Relaxed structures: RuZnB4

One point defect at a time was put into RuZnB4: B vacancy (site 2 of 2); Ru vacancy; H interstitial. The perfect cell has 24 atoms. Its lattice was held, and the atoms relaxed.

A neutral B vacancy (site 2 of 2) in RuZnB4 (Pmm2), 24-atom cell, relaxed in PBE (VASP):
23
Lattice="0 4.7717 4.0713 0 -4.7717 4.0713 5.6944 0 4.0713" pbc="T T T"
B 0.025 0.957 1.494
B 0.015 -0.874 1.553
B 1.424 1.699 2.54
B 1.424 -1.53 2.552
Zn 0.031 0.069 3.586
Zn 2.816 0.069 3.586
Ru 1.424 2.386 4.649
Ru 1.424 -2.313 4.657
B 2.888 -0.963 5.531
B 2.822 -3.815 5.566
B 2.833 3.897 5.624
B 0.023 0.82 5.67
B 2.824 0.82 5.67
B 4.311 -3.237 6.577
B 4.28 -1.507 6.552
B 1.424 1.49 6.566
B 4.231 1.535 6.577
B 4.261 3.264 6.552
Zn 2.862 -0.089 7.666
Ru 4.235 -2.438 8.672
Ru 4.306 2.333 8.672
B 5.653 -0.963 9.602
Zn 5.68 -0.089 11.737

A neutral Ru vacancy in RuZnB4 (Pmm2), 24-atom cell, relaxed in PBE (VASP):
{"group": "Fmm2", "cell": {"a": 9.543, "b": 11.389, "c": 8.143}, "sites": [["B", "8d", 0.086, 0, 0.8219], ["B", "8d", 0.0903, 0, 0.3468], ["B", "16e", 0.09, 0.2451, 0.8133], ["B", "16e", 0.155, 0.1279, 0.4283], ["B", "16e", 0.1571, 0.1213, 0.9367], ["Ru", "4a", 0, 0, 0.0651], ["Ru", "8c", 0, 0.2473, 0.0544], ["Zn", "16e", 0.2477, 0.1244, 0.6795]]}

A neutral H interstitial in RuZnB4 (Pmm2), 24-atom cell, relaxed in PBE (VASP):
{"group": "Fmm2", "cell": {"a": 9.543, "b": 11.389, "c": 8.143}, "sites": [["B", "8d", 0.1555, 0, 0.5593], ["B", "8d", 0.1568, 0, 0.0606], ["B", "16e", 0.0904, 0.1262, 0.9443], ["B", "16e", 0.0917, 0.1274, 0.4455], ["B", "16e", 0.1564, 0.2498, 0.0647], ["H", "4a", 0, 0, 0.3012], ["Ru", "8c", 0, 0.1257, 0.6845], ["Ru", "8c", 0, 0.1263, 0.186], ["Zn", "8b", 0.25, 0.25, 0.3101], ["Zn", "8d", 0.2403, 0, 0.8071]]}
